Relaxed structures: LiCaSb

One point defect at a time was put into LiCaSb: Li vacancy; Ca interstitial; Sb interstitial. The perfect cell has 24 atoms. Its lattice was held, and the atoms relaxed.

LiCaSb (Pnma), relaxed in r2SCAN (VASP):
{"group": "Pnma", "cell": {"a": 7.662, "b": 4.638, "c": 8.321}, "sites": [["Ca", "4c", 0.0098, 0.25, 0.7034], ["Li", "4c", 0.1534, 0.25, 0.073], ["Sb", "4c", 0.2309, 0.75, 0.9012]]}

A neutral Li vacancy in LiCaSb (Pnma), 24-atom cell, relaxed in r2SCAN (VASP):
23
Lattice="-7.6623 4.6376 0 7.6623 4.6376 0 0 -4.6376 -8.3213" pbc="T T T"
Li -1.217 -1.131 -7.672
Li -1.217 3.45 -7.672
Sb 1.79 -1.142 -7.535
Sb 1.79 3.46 -7.535
Ca 3.924 1.159 -6.591
Ca -3.752 1.159 -6.481
Ca 0.007 5.797 -5.926
Ca 0.037 1.159 -5.827
Sb -2.09 -1.148 -4.939
Sb -2.09 3.467 -4.939
Li -5.086 3.484 -4.803
Li 2.577 3.472 -4.803
Li 5.053 1.159 -3.541
Sb 2.097 1.159 -3.351
Sb 1.961 5.797 -3.39
Ca -0.08 -1.122 -2.437
Ca -0.08 3.44 -2.437
Ca -3.819 3.326 -1.837
Ca 3.843 3.63 -1.837
Sb -1.806 5.797 -0.799
Sb -1.682 1.159 -0.714
Li 1.326 1.159 -0.617
Li 1.17 5.797 -0.622

A neutral Li vacancy in LiCaSb (Pnma), 24-atom cell, relaxed in PBEsol (VASP):
23
Lattice="-7.5623 4.6047 0 7.5623 4.6047 0 0 -4.6047 -8.2144" pbc="T T T"
Li -1.223 -1.129 -7.565
Li -1.223 3.431 -7.565
Sb 1.759 -1.134 -7.444
Sb 1.759 3.436 -7.444
Ca 3.868 1.151 -6.504
Ca -3.715 1.151 -6.397
Ca 0.031 1.151 -5.76
Ca 0.001 5.756 -5.849
Sb -2.071 -1.129 -4.864
Sb -2.071 3.431 -4.864
Li 2.536 3.443 -4.743
Li -5.026 3.464 -4.743
Li 5.011 1.151 -3.489
Sb 1.95 5.756 -3.354
Sb 2.084 1.151 -3.31
Ca -0.065 -1.116 -2.4
Ca -0.065 3.418 -2.4
Ca -3.762 3.308 -1.814
Ca 3.801 3.599 -1.814
Sb -1.779 5.756 -0.784
Sb -1.655 1.151 -0.718
Li 1.31 1.151 -0.614
Li 1.167 5.756 -0.626

A neutral Ca interstitial in LiCaSb (Pnma), 24-atom cell, relaxed in r2SCAN (VASP):
25
Lattice="-7.6623 4.6376 0 7.6623 4.6376 0 0 -4.6376 -8.3213" pbc="T T T"
Li -1.45 -1.169 -7.667
Li -1.45 3.487 -7.667
Sb 1.814 -1.167 -7.522
Sb 1.814 3.486 -7.522
Ca 3.768 1.159 -6.486
Ca -3.793 1.159 -6.269
Ca 0.018 1.159 -5.916
Ca -0.055 5.797 -5.773
Sb -2.131 -1.167 -4.921
Sb -2.131 3.486 -4.921
Li 2.495 -1.145 -4.808
Li 2.495 3.464 -4.808
Li -2.229 1.159 -3.484
Li 4.969 1.159 -3.479
Sb 2.022 1.159 -3.386
Sb 1.955 5.797 -3.433
Ca 7.504 3.298 -2.527
Ca -0.158 3.659 -2.527
Ca -3.974 3.27 -1.919
Ca 3.688 3.687 -1.919
Sb -2.114 1.159 -0.741
Ca 0.733 1.159 -0.672
Li -4.376 5.797 -0.738
Sb -1.796 5.797 -0.746
Li 1.219 5.797 -0.615

A neutral Ca interstitial in LiCaSb (Pnma), 24-atom cell, relaxed in PBEsol (VASP):
25
Lattice="-7.5623 4.6047 0 7.5623 4.6047 0 0 -4.6047 -8.2144" pbc="T T T"
Li -1.425 -1.167 -7.564
Li -1.425 3.469 -7.564
Sb 1.782 -1.164 -7.436
Sb 1.782 3.466 -7.436
Ca 3.702 1.151 -6.38
Ca -3.741 1.151 -6.192
Ca 0.005 1.151 -5.854
Ca -0.063 5.756 -5.704
Sb -2.113 -1.163 -4.853
Sb -2.113 3.465 -4.853
Li 2.445 -1.138 -4.754
Li 2.445 3.44 -4.754
Li -2.185 1.151 -3.431
Sb 1.989 1.151 -3.353
Li 4.933 1.151 -3.418
Sb 1.947 5.756 -3.393
Ca 7.417 3.267 -2.487
Ca -0.145 3.64 -2.487
Ca -3.911 3.259 -1.902
Ca 3.651 3.648 -1.902
Sb -2.12 1.151 -0.705
Ca 0.702 1.151 -0.674
Li -4.324 5.756 -0.734
Sb -1.754 5.756 -0.723
Li 1.24 5.756 -0.619

A neutral Sb interstitial in LiCaSb (Pnma), 24-atom cell, relaxed in r2SCAN (VASP):
25
Lattice="-7.6623 4.6376 0 7.6623 4.6376 0 0 -4.6376 -8.3213" pbc="T T T"
Li -1.103 -1.121 -7.979
Li -0.955 3.484 -7.872
Sb 1.779 -1.178 -7.552
Ca -3.772 1.038 -6.788
Ca 3.835 1.343 -6.776
Ca -0.078 -3.294 -6.025
Ca 0.061 1.09 -5.987
Sb 1.659 3.642 -5.885
Sb -1.907 -1.103 -5.159
Sb -2.189 3.483 -5.183
Li -4.99 3.471 -4.92
Li 3.391 3.419 -4.223
Li -2.594 1.108 -3.712
Li 5.106 1.233 -3.713
Sb 2.197 1.122 -3.403
Sb 2.172 5.79 -3.376
Ca 0.035 3.427 -2.888
Ca -0.003 -1.148 -2.653
Ca -3.519 3.491 -2.143
Ca 3.858 3.502 -1.483
Sb -1.655 1.163 -0.954
Sb -1.703 5.813 -0.978
Li 1.166 1.241 -0.805
Li 1.046 5.526 -0.836
Sb 1.925 7.946 -0.253

A neutral Sb interstitial in LiCaSb (Pnma), 24-atom cell, relaxed in PBEsol (VASP):
25
Lattice="-7.5623 4.6047 0 7.5623 4.6047 0 0 -4.6047 -8.2144" pbc="T T T"
Li -1.091 -1.109 -7.896
Li -1.004 3.444 -7.798
Sb 1.743 -1.172 -7.454
Ca -3.74 1.009 -6.702
Ca 3.771 1.339 -6.675
Ca -0.092 -3.31 -6.021
Ca 0.051 1.108 -5.954
Sb 1.652 3.615 -5.673
Sb -1.841 -1.097 -5.139
Sb -2.171 3.454 -5.15
Li -4.949 3.433 -4.861
Li 3.443 3.402 -4.111
Li -2.511 1.103 -3.665
Li 5.069 1.217 -3.686
Sb 2.176 1.12 -3.376
Sb 2.158 5.744 -3.325
Ca 0.013 3.411 -2.836
Ca 0.001 -1.143 -2.641
Ca -3.51 3.461 -2.096
Ca 3.809 3.48 -1.433
Sb -1.642 1.159 -0.954
Sb -1.691 5.767 -0.991
Li 1.172 1.248 -0.811
Li 1.047 5.503 -0.817
Sb 1.85 7.919 -0.178
